Relaxed structures: VReSe3Te

Biaxial strain was applied to VReSe3Te in the (001) plane. Positive strain is tensile. Indices refer to the conventional cell of the ordered crystal (Pm). The atoms and the rest of the lattice relaxed, so that the only stress is the imposed one.

VReSe3Te (Pm), -1% biaxial strain in the (001) plane, relaxed in r2SCAN+D3(BJ) (VASP):
{"group": "Pm", "cell": {"a": 5.918, "b": 3.251, "c": 6.629, "beta": 90.33}, "sites": [["Re", "1b", 0.9354, 0.5, 0.9807], ["Se", "1a", 0.8249, 0, 0.7186], ["Se", "1b", 0.3257, 0.5, 0.7994], ["Se", "1b", 0.6636, 0.5, 0.2623], ["Te", "1a", 0.1852, 0, 0.235], ["V", "1a", 0.5652, 0, 0.004]]}

VReSe3Te (Pm), -1% biaxial strain in the (001) plane, relaxed in rev-vdW-DF2 (VASP):
{"group": "Pm", "cell": {"a": 5.945, "b": 3.258, "c": 6.606, "beta": 90.04}, "sites": [["Re", "1b", 0.9349, 0.5, 0.98], ["Se", "1a", 0.8253, 0, 0.7142], ["Se", "1b", 0.3266, 0.5, 0.7979], ["Se", "1b", 0.663, 0.5, 0.266], ["Te", "1a", 0.1846, 0, 0.2377], ["V", "1a", 0.5657, 0, 0.0043]]}

VReSe3Te (Pm), -2% biaxial strain in the (001) plane, relaxed in r2SCAN+D3(BJ) (VASP):
{"group": "Pm", "cell": {"a": 5.858, "b": 3.218, "c": 6.705, "beta": 90.42}, "sites": [["Re", "1b", 0.9357, 0.5, 0.9807], ["Se", "1a", 0.8236, 0, 0.7198], ["Se", "1b", 0.3254, 0.5, 0.7992], ["Se", "1b", 0.6647, 0.5, 0.2612], ["Te", "1a", 0.1857, 0, 0.2351], ["V", "1a", 0.5649, 0, 0.004]]}

VReSe3Te (Pm), -2% biaxial strain in the (001) plane, relaxed in rev-vdW-DF2 (VASP):
{"group": "Pm", "cell": {"a": 5.885, "b": 3.225, "c": 6.706, "beta": 90.08}, "sites": [["Re", "1b", 0.9354, 0.5, 0.98], ["Se", "1a", 0.8241, 0, 0.7164], ["Se", "1b", 0.3265, 0.5, 0.7979], ["Se", "1b", 0.6639, 0.5, 0.264], ["Te", "1a", 0.1848, 0, 0.2372], ["V", "1a", 0.5654, 0, 0.0045]]}

VReSe3Te (Pm), -3% biaxial strain in the (001) plane, relaxed in r2SCAN+D3(BJ) (VASP):
{"group": "Pm", "cell": {"a": 5.798, "b": 3.185, "c": 6.772, "beta": 90.64}, "sites": [["Re", "1b", 0.9362, 0.5, 0.9808], ["Se", "1a", 0.8217, 0, 0.7207], ["Se", "1b", 0.3246, 0.5, 0.7984], ["Se", "1b", 0.6662, 0.5, 0.2602], ["Te", "1a", 0.1868, 0, 0.236], ["V", "1a", 0.5645, 0, 0.0039]]}

VReSe3Te (Pm), -3% biaxial strain in the (001) plane, relaxed in rev-vdW-DF2 (VASP):
{"group": "Pm", "cell": {"a": 5.825, "b": 3.192, "c": 6.793, "beta": 90.3}, "sites": [["Re", "1b", 0.9361, 0.5, 0.9802], ["Se", "1a", 0.8222, 0, 0.7182], ["Se", "1b", 0.3255, 0.5, 0.7972], ["Se", "1b", 0.6656, 0.5, 0.2623], ["Te", "1a", 0.1857, 0, 0.2378], ["V", "1a", 0.565, 0, 0.0043]]}

VReSe3Te (Pm), -3% biaxial strain in the (001) plane, other dimensions held, relaxed in r2SCAN+D3(BJ) (VASP):
{"group": "Pm", "cell": {"a": 5.798, "b": 3.185, "c": 6.54, "beta": 90.25}, "sites": [["Re", "1b", 0.9367, 0.5, 0.9804], ["Se", "1a", 0.8242, 0, 0.7125], ["Se", "1b", 0.3262, 0.5, 0.7921], ["Se", "1b", 0.6628, 0.5, 0.268], ["Te", "1a", 0.1857, 0, 0.2433], ["V", "1a", 0.5644, 0, 0.0036]]}

VReSe3Te (Pm), -3% biaxial strain in the (001) plane, other dimensions held, relaxed in rev-vdW-DF2 (VASP):
{"group": "Pm", "cell": {"a": 5.825, "b": 3.192, "c": 6.493, "beta": 90.02}, "sites": [["Re", "1b", 0.0633, 0.5, 0.9799], ["Se", "1a", 0.1754, 0, 0.7072], ["Se", "1b", 0.3381, 0.5, 0.2724], ["Se", "1b", 0.6732, 0.5, 0.7892], ["Te", "1a", 0.8149, 0, 0.2475], ["V", "1a", 0.4352, 0, 0.0038]]}
